Relaxed structures: Ni2N

In Ni2N, every N atom was replaced by C or P. Each began in the structure of Ni2N, and the atoms and the lattice relaxed within its symmetry.

Ni2C (P42/mnm), unstable to distortion according to a learned potential, relaxed in r2SCAN (VASP):
{"group": "P4_2/mnm", "cell": {"a": 4.436, "c": 2.898}, "sites": [["C", "2a", 0, 0, 0], ["Ni", "4f", 0.1956, 0.8044, 0.5]]}

Ni2C (P42/mnm), unstable to distortion according to a learned potential, relaxed in PBEsol (VASP):
{"group": "P4_2/mnm", "cell": {"a": 4.413, "c": 2.884}, "sites": [["C", "2a", 0, 0, 0], ["Ni", "4f", 0.1963, 0.8037, 0.5]]}

Ni2P (P42/mnm), unstable to distortion according to a learned potential, relaxed in r2SCAN (VASP):
{"group": "P4_2/mnm", "cell": {"a": 4.769, "c": 3.584}, "sites": [["Ni", "4f", 0.1826, 0.8174, 0.5], ["P", "2a", 0, 0, 0]]}

Ni2P (P42/mnm), unstable to distortion according to a learned potential, relaxed in PBEsol (VASP):
{"group": "P4_2/mnm", "cell": {"a": 4.734, "c": 3.588}, "sites": [["Ni", "4f", 0.1827, 0.8173, 0.5], ["P", "2a", 0, 0, 0]]}

Ni2C (P42/mnm), held on the lattice of Ni2N, relaxed in r2SCAN (VASP):
{"group": "P4_2/mnm", "cell": {"a": 4.53, "c": 2.806}, "sites": [["C", "2a", 0, 0, 0], ["Ni", "4f", 0.1967, 0.8033, 0.5]]}

Ni2C (P42/mnm), held on the lattice of Ni2N, relaxed in PBEsol (VASP):
{"group": "P4_2/mnm", "cell": {"a": 4.499, "c": 2.798}, "sites": [["C", "2a", 0, 0, 0], ["Ni", "4f", 0.1977, 0.8023, 0.5]]}
